Crystal record: HoCo3Ga2 (P6/mmm)

The starting structure is Materials Project mp-1105905.

Method
VASP relaxed the atoms and the lattice in PBE, with PBE PAW potentials (Co, Ga_d, Ho_3), a 520 eV cutoff, Gaussian smearing of 0.1 eV and 4×4×7 k-points along the computed cell's own vectors. The spins are collinear and spin–orbit coupling is left out, so no moment has an orbital part. An atom's moment is the part within a sphere round it, so the atoms' moments needn't add up to the cell's. In a test, such moments on V to Ni lay typically 0.2 to 0.4 μB from measured ordered moments. In a test, a search of spin orders like the one below ended with antiparallel spins for three in four known antiferromagnets, and with parallel ones for seven in eight ferromagnets.

Computing times, on virtual CPUs of a shared server
Method | k-points | Work | Runs | Total CPU time
PBE (VASP) | 4×4×7 | 1 cell of 18 atoms, relaxed | 4 | 3 h
A total includes any relaxation, mostly from another method's geometry, and further runs for band edges, spin states, other properties or references, whose cells and meshes can differ.

The 4f electrons of Ho are frozen in the core, as in Ho³⁺, so no computed moment includes theirs. By Hund's rules the free ion has 10 μB, from spin and orbit together, and a crystal's field can lower that. The PBE formation energy is against the pure elements, each relaxed by the same method, and has no fitted corrections. In a test on known compounds, such values lay typically 0.05 eV per atom from measured enthalpies, and over 0.18 in one case of ten. It doesn't show whether the crystal is stable against other compounds.

Structure
The crystal is hexagonal (P6/mmm). Its 18-atom cell in JSON:
{"lattice_angstrom": [[8.9477, 0.0, 0.0], [-4.4739, 7.749, 0.0], [0.0, 0.0, 3.8366]], "species": ["Co", "Co", "Co", "Co", "Co", "Co", "Co", "Co", "Co", "Ga", "Ga", "Ga", "Ga", "Ga", "Ga", "Ho", "Ho", "Ho"], "fractional": [[0.5, 0.5, 0.0], [0.5, 0.0, 0.0], [0.0, 0.5, 0.0], [0.8176, 0.1824, 0.0], [0.8176, 0.6352, 0.0], [0.3648, 0.1824, 0.0], [0.1824, 0.8176, 0.0], [0.6352, 0.8176, 0.0], [0.1824, 0.3648, 0.0], [0.6831, 0.6831, 0.5], [0.3169, 0.0, 0.5], [0.0, 0.3169, 0.5], [0.3169, 0.3169, 0.5], [0.6831, 0.0, 0.5], [0.0, 0.6831, 0.5], [0.0, 0.0, 0.0], [0.6667, 0.3333, 0.5], [0.3333, 0.6667, 0.5]]}

Spin moments in μB, without the 4f electrons of Ho, in the same order of atoms:
PBE: 0.83 0.83 0.83 0.20 0.20 0.20 0.20 0.20 0.20 −0.02 −0.02 −0.02 −0.02 −0.02 −0.02 −0.07 −0.09 −0.09

Results
Net spin moment of the 18-atom cell, without the 4f electrons of Ho: PBE gives 3.19 μB
Formation energy: PBE gives −0.373 eV/atom
Volume: PBE gives 14.78 Å³ per atom

In PBE the state given has parallel spins, and no gap or one of under 0.1 eV. Its spins started with sizes of 2.5 μB on Co. The crystal was first relaxed from a start with parallel spins, and one other pattern of signs was then tried at that geometry. The first state is the one given. The other had antiparallel spins that don't cancel, with a net moment of 1.12 μB for this cell, and lay within 1 meV per atom of Co of it, above or below. So small a difference leaves the true order open. The relaxation kept the symmetry of the atoms and their starting spins. Any distortions of under 0.02 Å were then averaged out.